Relaxed structures: Sr3NSb

In Sr3NSb, a fraction x of the Sb atoms was replaced by Bi. Every composition used one cell of 10 atoms with 2 of these sites, and the atoms and the lattice relaxed.

Sr3NBi (Pm-3m), relaxed in PBE (VASP):
{"group": "Pm-3m", "cell": {"a": 5.257}, "sites": [["Bi", "1a", 0, 0, 0], ["N", "1b", 0.5, 0.5, 0.5], ["Sr", "3c", 0, 0.5, 0.5]]}
